Relaxed structures: NaBiTi2O6

Biaxial strain was applied to NaBiTi2O6 in the (001) plane. Positive strain is tensile. The atoms and the rest of the lattice relaxed, so that the only stress is the imposed one.

NaBiTi2O6 (P4mm), relaxed in LDA (VASP):
{"group": "P4mm", "cell": {"a": 5.383, "c": 4.033}, "sites": [["Bi", "1b", 0.5, 0.5, 0.5918], ["Na", "1a", 0, 0, 0.5719], ["O", "2c", 0, 0.5, 0.4527], ["O", "4d", 0.2581, 0.2581, 0.9302], ["Ti", "2c", 0, 0.5, 0.0151]]}

NaBiTi2O6 (P4mm), relaxed in PW91 (SIESTA) (doubtful: it relaxed to a cell whose proportions differ from the given one's by over 8%):
{"group": "P4mm", "cell": {"a": 5.413, "c": 4.391}, "sites": [["Bi", "1b", 0.5, 0.5, 0.6048], ["Na", "1a", 0, 0, 0.5856], ["O", "2c", 0, 0.5, 0.4309], ["O", "4d", 0.2558, 0.2558, 0.9264], ["Ti", "2c", 0, 0.5, 0.0311]]}

NaBiTi2O6 (P4mm), +0.5% biaxial strain in the (001) plane, relaxed in LDA (VASP):
{"group": "P4mm", "cell": {"a": 5.41, "c": 4.0}, "sites": [["Bi", "1b", 0.5, 0.5, 0.5916], ["Na", "1a", 0, 0, 0.5705], ["O", "2c", 0, 0.5, 0.4539], ["O", "4d", 0.2584, 0.2584, 0.9313], ["Ti", "2c", 0, 0.5, 0.0125]]}

NaBiTi2O6 (P4mm), +0.5% biaxial strain in the (001) plane, relaxed in PW91 (SIESTA):
{"group": "P4mm", "cell": {"a": 5.44, "c": 4.325}, "sites": [["Bi", "1b", 0.5, 0.5, 0.602], ["Na", "1a", 0, 0, 0.5826], ["O", "2c", 0, 0.5, 0.4341], ["O", "4d", 0.2562, 0.2562, 0.9278], ["Ti", "2c", 0, 0.5, 0.0279]]}

NaBiTi2O6 (P4mm), +1% biaxial strain in the (001) plane, relaxed in LDA (VASP):
{"group": "P4mm", "cell": {"a": 5.437, "c": 3.973}, "sites": [["Bi", "1b", 0.5, 0.5, 0.5917], ["Na", "1a", 0, 0, 0.5691], ["O", "2c", 0, 0.5, 0.4548], ["O", "4d", 0.2588, 0.2588, 0.9324], ["Ti", "2c", 0, 0.5, 0.0101]]}

NaBiTi2O6 (P4mm), +1% biaxial strain in the (001) plane, relaxed in PW91 (SIESTA):
{"group": "P4mm", "cell": {"a": 5.467, "c": 4.265}, "sites": [["Bi", "1b", 0.5, 0.5, 0.5997], ["Na", "1a", 0, 0, 0.5782], ["O", "2c", 0, 0.5, 0.4374], ["O", "4d", 0.2565, 0.2565, 0.9293], ["Ti", "2c", 0, 0.5, 0.025]]}

NaBiTi2O6 (P4mm), +1.5% biaxial strain in the (001) plane, relaxed in LDA (VASP):
{"group": "P4mm", "cell": {"a": 5.464, "c": 3.949}, "sites": [["Bi", "1b", 0.5, 0.5, 0.5923], ["Na", "1a", 0, 0, 0.5682], ["O", "2c", 0, 0.5, 0.4555], ["O", "4d", 0.2591, 0.2591, 0.9332], ["Ti", "2c", 0, 0.5, 0.0079]]}

NaBiTi2O6 (P4mm), +1.5% biaxial strain in the (001) plane, relaxed in PW91 (SIESTA):
{"group": "P4mm", "cell": {"a": 5.495, "c": 4.204}, "sites": [["Bi", "1b", 0.5, 0.5, 0.5966], ["Na", "1a", 0, 0, 0.5748], ["O", "2c", 0, 0.5, 0.4409], ["O", "4d", 0.257, 0.257, 0.9309], ["Ti", "2c", 0, 0.5, 0.0217]]}

NaBiTi2O6 (P4mm), +1.5% biaxial strain in the (001) plane, other dimensions held, relaxed in LDA (VASP):
{"group": "P4mm", "cell": {"a": 5.464, "c": 4.033}, "sites": [["Bi", "1b", 0.5, 0.5, 0.5999], ["Na", "1a", 0, 0, 0.5779], ["O", "2c", 0, 0.5, 0.4487], ["O", "4d", 0.259, 0.259, 0.93], ["Ti", "2c", 0, 0.5, 0.0124]]}

NaBiTi2O6 (P4mm), +1.5% biaxial strain in the (001) plane, other dimensions held, relaxed in PW91 (SIESTA) (doubtful: it relaxed to a cell whose proportions differ from the given one's by over 8%):
{"group": "P4mm", "cell": {"a": 5.495, "c": 4.389}, "sites": [["Bi", "1b", 0.5, 0.5, 0.6129], ["Na", "1a", 0, 0, 0.5908], ["O", "2c", 0, 0.5, 0.4266], ["O", "4d", 0.2566, 0.2566, 0.9266], ["Ti", "2c", 0, 0.5, 0.0285]]}
